Computed properties of Nb2NiSi2 (Immm)

The starting structure is a calculated one from the Alexandria database (agm005943982).

Method
Structure relaxed by r2SCAN in our DFT code. Relaxed separately: the hybrid HSE06 (our DFT code).

Computing times, on virtual CPUs of a shared AMD EPYC server
Method | k-points | One run
r2SCAN (our DFT code) | 13×13×13 | 94 s on 1 CPU
SCAN (VASP) | 13×13×13 | not given
MS-PBEl (VASP) | 13×13×13 | not given
HISS (our DFT code) | 11×11×11 | 36 s on 8 CPUs
HSE06 (our DFT code) | 11×11×11 | 36 s on 8 CPUs
One run is the wall time to compute the 5-atom cell from scratch, at fixed geometry with those k-points, plus any analysis of its bands, orbitals and charges, which differs between methods.

The properties listed below are for a state with no moment on Ni. The plasma energy is the unscreened one, from the bands' slopes on the Fermi surface, which was sampled on a fine grid of its own, and not on the k-mesh. It is not the plasmon's energy, which is shifted by transitions between bands. Among metals that have been measured, Drude fits to optical data mostly come within 10% of such values for simple and noble metals. They are up to about 40% lower for transition metals and their compounds, and lower still for strongly correlated ones. The mean over directions is a root mean square. The resistivity is only the part that phonons cause in a perfect, ordered crystal, by the Boltzmann equation with harmonic phonons and no thermal expansion. In tests, half of 74 compounds measured 1.1 to 2 times r2SCAN's value, or 1.2 to 2.1 times PBEsol's, in part from their defects. A quarter measured more, carbides often several times as much, and a few about a third less than was computed. The mean over directions is the inverse of the mean conductivity, and is near a polycrystal's value. HSE06 tends to make a metal's bands too wide and its moments too large, so a GGA is often nearer to measurement.

Structure
data_Nb2NiSi2
_symmetry_space_group_name_H-M 'Immm'
_symmetry_Int_Tables_number 71
_cell_length_a 3.627
_cell_length_b 5.038
_cell_length_c 7.734
_cell_angle_alpha 90
_cell_angle_beta 90
_cell_angle_gamma 90
loop_
_atom_site_label
_atom_site_fract_x
_atom_site_fract_y
_atom_site_fract_z
Si1 0 0.2639 0
Ni1 0.5 0 0
Nb1 0 0 0.2998

Properties
Property | r2SCAN | HSE06
Formation energy (eV/atom) | −0.768 | −0.827
Volume per atom (Å³) | 14.13 | 14.01
Resistivity from phonons at 300 K (mean over directions), in μΩ cm | 25.4 | n/a
Drude plasma energy (mean over directions), in eV | 2.67 | n/a

It has no band gap in r2SCAN, and the states at the Fermi level are mainly Nb d. It has none in HISS or HSE06 either.

Stability
At 0 K, r2SCAN finds no imaginary vibration in a supercell of 320 atoms.